Relaxed structures: NaAgCl2

Biaxial strain was applied to NaAgCl2 in the (0001) plane. Positive strain is tensile. Indices refer to the conventional cell of the ordered crystal (P-3m1). On the cubic axes of the simpler crystal in which Na and Ag aren't told apart, (0001) is of the type {111}. The atoms and the rest of the lattice relaxed, so that the only stress is the imposed one.

NaAgCl2 (P-3m1), -0.75% biaxial strain in the (0001) plane, relaxed in PBEsol (VASP):
{"group": "P-3m1", "cell": {"a": 3.905, "c": 18.983}, "sites": [["Ag", "1b", 0, 0, 0.5], ["Ag", "2d", "1/3", "2/3", 0.6615], ["Cl", "2c", 0, 0, 0.258], ["Cl", "2d", "1/3", "2/3", 0.4193], ["Cl", "2d", "1/3", "2/3", 0.9138], ["Na", "1a", 0, 0, 0], ["Na", "2d", "1/3", "2/3", 0.1723]]}

NaAgCl2 (P-3m1), -1.5% biaxial strain in the (0001) plane, relaxed in PBEsol (VASP):
{"group": "P-3m1", "cell": {"a": 3.875, "c": 19.169}, "sites": [["Ag", "1b", 0, 0, 0.5], ["Ag", "2d", "1/3", "2/3", 0.662], ["Cl", "2c", 0, 0, 0.2572], ["Cl", "2d", "1/3", "2/3", 0.419], ["Cl", "2d", "1/3", "2/3", 0.9142], ["Na", "1a", 0, 0, 0], ["Na", "2d", "1/3", "2/3", 0.1717]]}

NaAgCl2 (P-3m1), -2.25% biaxial strain in the (0001) plane, relaxed in PBEsol (VASP):
{"group": "P-3m1", "cell": {"a": 3.846, "c": 19.356}, "sites": [["Ag", "1b", 0, 0, 0.5], ["Ag", "2d", "1/3", "2/3", 0.6626], ["Cl", "2c", 0, 0, 0.2564], ["Cl", "2d", "1/3", "2/3", 0.4187], ["Cl", "2d", "1/3", "2/3", 0.9144], ["Na", "1a", 0, 0, 0], ["Na", "2d", "1/3", "2/3", 0.1711]]}

NaAgCl2 (P-3m1), -2.25% biaxial strain in the (0001) plane, other dimensions held, relaxed in PBEsol (VASP):
{"group": "P-3m1", "cell": {"a": 3.846, "c": 18.796}, "sites": [["Ag", "1b", 0, 0, 0.5], ["Ag", "2d", "1/3", "2/3", 0.6633], ["Cl", "2c", 0, 0, 0.2554], ["Cl", "2d", "1/3", "2/3", 0.4184], ["Cl", "2d", "1/3", "2/3", 0.9147], ["Na", "1a", 0, 0, 0], ["Na", "2d", "1/3", "2/3", 0.1707]]}
